Relaxed structures: Y3Au4

One point defect at a time was put into Y3Au4: Au vacancy (site 3 of 3); Y vacancy; N interstitial. The perfect cell has 28 atoms. Its lattice was held, and the atoms relaxed.

A neutral Au vacancy (site 3 of 3) in Y3Au4 (R-3), 28-atom cell, relaxed in r2SCAN:
27
Lattice="0 -7.7482 -4.0107 6.7101 -3.8741 4.0107 -6.7101 -3.8741 4.0107" pbc="T T T"
Au 0.004 -7.742 -3.706
Au -0.103 -7.703 -0.93
Au -2.198 -10.257 0.231
Au 3.295 -8.394 0.271
Y 0.908 -10.281 0.641
Y 1.708 -5.742 0.633
Y -2.671 -7.252 0.659
Y -1.741 -2.183 1.264
Y -4.043 -12.124 1.399
Y 5.856 -9.035 1.416
Au 3.51 -11.016 1.746
Au 1.04 -3.166 1.719
Au -4.566 -9.097 1.767
Au -0.05 -7.736 1.905
Au -3.343 -4.563 2.145
Au -1.062 -12.314 2.26
Au 4.539 -6.446 2.265
Y -5.839 -6.161 2.616
Y 1.687 -13.605 2.665
Y 4.268 -3.408 2.686
Y -1.734 -9.728 3.345
Y 2.501 -8.222 3.321
Y -0.856 -5.258 3.379
Au 1.097 -10.936 3.728
Au 2.238 -5.2 3.749
Au -3.319 -7.093 3.801
Au -0.039 -7.711 4.897

A neutral Au vacancy (site 3 of 3) in Y3Au4 (R-3), 28-atom cell, relaxed in PBEsol:
27
Lattice="0 -7.6802 -3.9582 6.6512 -3.8401 3.9582 -6.6512 -3.8401 3.9582" pbc="T T T"
Au -0.015 -7.66 -3.785
Au -0.133 -7.74 -0.983
Au -2.163 -10.149 0.235
Au 3.28 -8.327 0.275
Y 0.897 -10.181 0.644
Y 1.673 -5.722 0.605
Y -2.614 -7.147 0.655
Y -1.705 -2.171 1.232
Y -4.04 -11.991 1.377
Y 5.818 -8.978 1.418
Au 3.488 -10.931 1.721
Au -4.501 -8.995 1.731
Au 1.054 -3.147 1.692
Au -0.05 -7.676 1.903
Au 4.49 -6.378 2.233
Au -3.327 -4.502 2.161
Au -1.056 -12.214 2.256
Y 1.723 -13.44 2.632
Y -5.774 -6.165 2.583
Y 4.146 -3.352 2.65
Y -1.721 -9.638 3.313
Y 2.472 -8.148 3.293
Y -0.836 -5.208 3.344
Au 1.094 -10.827 3.679
Au -3.27 -7.031 3.736
Au 2.202 -5.166 3.694
Au -0.054 -7.626 4.927

A neutral Y vacancy in Y3Au4 (R-3), 28-atom cell, relaxed in r2SCAN:
27
Lattice="0 -7.7482 -4.0107 6.7101 -3.8741 4.0107 -6.7101 -3.8741 4.0107" pbc="T T T"
Au -0.331 -6.629 -1.718
Au -2.224 -10.337 0.252
Au 3.472 -8.439 0.317
Au -1.085 -4.622 0.274
Y -2.368 -7.349 0.638
Y 1.605 -5.979 0.614
Y 0.877 -10.14 0.658
Y -4.279 -12.159 1.44
Y -1.629 -1.99 1.432
Au 3.499 -11.016 1.769
Au -4.443 -9.15 1.768
Au 1.113 -3.264 1.788
Au -1.062 -12.339 2.242
Au 0.063 -7.808 2.303
Au 4.496 -6.287 2.313
Au -3.554 -4.564 2.363
Y -5.952 -6.664 2.57
Y 1.723 -13.47 2.72
Y 4.095 -3.344 2.703
Y -1.767 -9.791 3.4
Y 2.738 -8.279 3.409
Y -0.916 -5.233 3.389
Au 1.172 -10.796 3.663
Au -3.328 -7.163 3.765
Au 2.148 -5.262 3.794
Au 0.038 -7.795 5.091
Au 0.043 -7.946 7.845

A neutral Y vacancy in Y3Au4 (R-3), 28-atom cell, relaxed in PBEsol:
27
Lattice="0 -7.6802 -3.9582 6.6512 -3.8401 3.9582 -6.6512 -3.8401 3.9582" pbc="T T T"
Au -0.352 -6.537 -1.722
Au -2.216 -10.255 0.267
Au 3.481 -8.36 0.334
Au -1.08 -4.591 0.278
Y 0.869 -10.041 0.632
Y -2.357 -7.281 0.629
Y 1.604 -5.931 0.608
Y -4.237 -12.056 1.441
Y -1.634 -1.969 1.42
Au 3.459 -10.917 1.739
Au -4.422 -9.075 1.738
Au 1.102 -3.242 1.745
Au -1.047 -12.213 2.226
Au 0.066 -7.733 2.262
Au 4.464 -6.217 2.296
Au -3.541 -4.526 2.337
Y -5.913 -6.636 2.535
Y 1.694 -13.36 2.689
Y 4.08 -3.299 2.671
Y -0.908 -5.186 3.348
Y -1.755 -9.688 3.357
Y 2.722 -8.209 3.355
Au 1.156 -10.695 3.601
Au -3.297 -7.101 3.708
Au 2.131 -5.205 3.739
Au 0.076 -7.77 5.023
Au 0.05 -7.9 7.75

A neutral N interstitial in Y3Au4 (R-3), 28-atom cell, relaxed in r2SCAN:
29
Lattice="0 -7.7482 -4.0107 6.7101 -3.8741 4.0107 -6.7101 -3.8741 4.0107" pbc="T T T"
Au -0.012 -7.726 -3.903
Au 0.242 -7.924 -1.023
Au 3.237 -8.347 0.176
Au -2.198 -10.221 0.266
Au -0.981 -4.491 0.382
Y 0.817 -10.315 0.637
Y -2.619 -7.202 0.618
Y 1.749 -5.729 0.674
Y -4.067 -12.127 1.308
Y -1.727 -1.956 1.416
Y 5.738 -9.114 1.454
Au 3.354 -11.106 1.629
Au 1.13 -3.12 1.746
Au -4.558 -9.101 1.759
Au -0.009 -7.783 1.846
Au -1.111 -12.306 2.237
Au 4.526 -6.311 2.264
Au -3.409 -4.473 2.294
Y -5.845 -6.31 2.647
Y 4.16 -3.354 2.64
Y 1.666 -13.539 2.67
N 4.299 -9.587 3.046
Y -1.721 -9.689 3.351
Y 2.579 -8.248 3.352
Y -0.846 -5.353 3.363
Au 2.189 -5.206 3.734
Au 1.016 -10.933 3.77
Au -3.305 -7.103 3.757
Au -0.023 -7.761 5.023

A neutral N interstitial in Y3Au4 (R-3), 28-atom cell, relaxed in PBEsol:
29
Lattice="0 -7.6802 -3.9582 6.6512 -3.8401 3.9582 -6.6512 -3.8401 3.9582" pbc="T T T"
Au -0.008 -7.669 -3.909
Au 0.243 -7.842 -1.001
Au 3.203 -8.28 0.183
Au -2.183 -10.143 0.266
Au -0.989 -4.442 0.363
Y 0.799 -10.209 0.64
Y -2.573 -7.151 0.621
Y 1.718 -5.693 0.667
Y -4.044 -12.032 1.284
Y 5.716 -9.044 1.407
Y -1.709 -1.916 1.394
Au 3.319 -10.981 1.615
Au -4.512 -9.026 1.732
Au 1.107 -3.098 1.719
Au -0.008 -7.716 1.902
Au -1.101 -12.212 2.219
Au 4.488 -6.253 2.247
Au -3.389 -4.438 2.262
Y 1.675 -13.408 2.633
Y -5.796 -6.283 2.61
Y 4.1 -3.317 2.604
N 4.293 -9.508 3.004
Y -1.735 -9.63 3.314
Y 2.577 -8.181 3.312
Y -0.841 -5.264 3.312
Au 1.016 -10.825 3.707
Au -3.268 -7.046 3.698
Au 2.165 -5.154 3.689
Au -0.028 -7.689 4.946
